Monoclinic TlAu3S2 from first principles

TlAu3S2 was derived from KAu3S2 (C2/m; itself made from KCu3S2 by substitution) by replacing K by Rb, then replacing Rb by Tl.

Method
The geometry is from PBE (GPAW, 550 eV cutoff) under symmetry constraints. Single-point runs followed with the hybrid HSE06@PBE (GPAW). Values from the machine-learned potential PET-OMAD-S follow a separate relaxation.

Computing times, on virtual CPUs of a shared server
Method | k-points | One run
PBE (GPAW) | 6×6×3 | 4.6 min on 8 CPUs
HSE06@PBE (GPAW) | 3×3×2 | 6 min on 4 CPUs
PET-OMAD-S | n/a | under 1 s on 1 CPU
One run is the wall time to compute the 12-atom cell from scratch, at fixed geometry with those k-points, plus any analysis of its bands, orbitals and charges, which differs between methods.

A machine-learned potential finds that this structure, once disturbed, distorts and gains at least 16 meV per atom. The HSE06@PBE k-mesh misses a band edge, which was reached by a step of 0.20 eV along the PBE bands. Spin-orbit coupling is left out of the properties listed below, though the crystal holds Tl. The formation energy's elemental references include the S8 molecule. In PBE, the conduction edge lies off the points of symmetry and was only roughly located, which at times puts the electron mass 10% or more off.

Properties
Method | Band gap (eV) | Formation energy (eV/atom) | Volume per atom (Å³) | Harmonic-mean electron mass (m_e)
PBE | 0.76 | −0.061 | 27.18 | 0.264
HSE06@PBE | 1.45 | n/a | n/a | n/a
PET-OMAD-S | n/a | −0.014 | 24.30 | n/a

In PBE the gap is nearly direct; the valence edge is mainly Au d and S p; the conduction edge is mainly Au d and Au s.

Stability
At 0 K, PET-OMAD-S finds a vibration that is very soft or unstable.

Structure
The crystal is monoclinic (C2/m). Its primitive cell in fractional coordinates:
a, b, c = 4.498, 9.369, 8.34 Å; α, β, γ = 106.59°, 90°, 103.89°
S 0.4766 0.9532 0.7397
S 0.2167 0.4333 0.7341
S 0.7833 0.5667 0.2659
S 0.5234 0.0468 0.2603
Tl 0.8797 0.7595 0.0162
Tl 0.1203 0.2405 0.9838
Au 0.3471 0.6942 0.739
Au 0.9745 0.949 0.6516
Au 0.6529 0.3058 0.261
Au 0.3031 0.6063 0.3545
Au 0.6969 0.3937 0.6455
Au 0.0255 0.051 0.3484